Trigonal Ba2Sr2Zn3F14 from first principles

This crystal was modelled from Sr4Zn3F14 (Cm) by replacing 50% of the Sr by Ba in an ordered pattern.

Method
We optimised the atoms and lattice with plane-wave r2SCAN in VASP, keeping the symmetry. We then ran the hybrid HSE06 (VASP) on the result.

Computing times, on virtual CPUs of a shared Intel Xeon server
Method | k-points | One run
r2SCAN (VASP) | 4×4×3 | not given
r2SCAN (GPAW) | 4×4×3 | 39 min on 8 CPUs
MS-B86bl (VASP) | 4×4×3 | not given
GLLB-SC (GPAW) | 4×4×3 | 10 min on 2 CPUs
B3PW91 (VASP) | 2×2×2 | not given
HSE06 (VASP) | 2×2×2 | not given
One run is the wall time to compute the 21-atom cell from scratch, at fixed geometry with those k-points, plus any analysis of its bands, orbitals and charges, which differs between methods.

Properties
Property | Method and value
Band gap (eV) | r2SCAN gives 5.63, HSE06 gives 7.34
Formation energy (eV/atom) | r2SCAN gives −3.529
Volume per atom (Å³) | r2SCAN gives 14.39
Harmonic-mean electron mass (m_e) | r2SCAN gives 0.580

In r2SCAN the gap is nearly direct; the valence edge is mainly F p and Zn d; the conduction edge is mainly Zn s and F s.

Stability
At 0 K, the machine-learned potential SevenNet-0+D3(BJ) finds no imaginary vibration at the zone centre. Its r2SCAN energy of mixing from Sr4Zn3F14 and Ba4Zn3F14 in the P-62m structure is +3 meV/atom.

Structure
{"space_group": "P3 (No. 143)", "abc_angstrom": [6.92, 6.92, 7.286], "angles": [90, 90, 120], "sites": [["F", "3d", 0.4182, 0.3262, 0.7216], ["F", "3d", 0.6529, 0.0584, 0.2474], ["F", "3d", 0.0739, 0.3471, 0.9941], ["F", "3d", 0.0552, 0.3386, 0.4735], ["F", "1a", 0, 0, 0.7412], ["F", "1b", 0.3333, 0.6667, 0.7243], ["Zn", "3d", 0.133, 0.3344, 0.7309], ["Ba", "1c", 0.6667, 0.3333, 0.9942], ["Sr", "1c", 0.6667, 0.3333, 0.4753], ["Sr", "1b", 0.3333, 0.6667, 0.2439], ["Ba", "1a", 0, 0, 0.2379]]}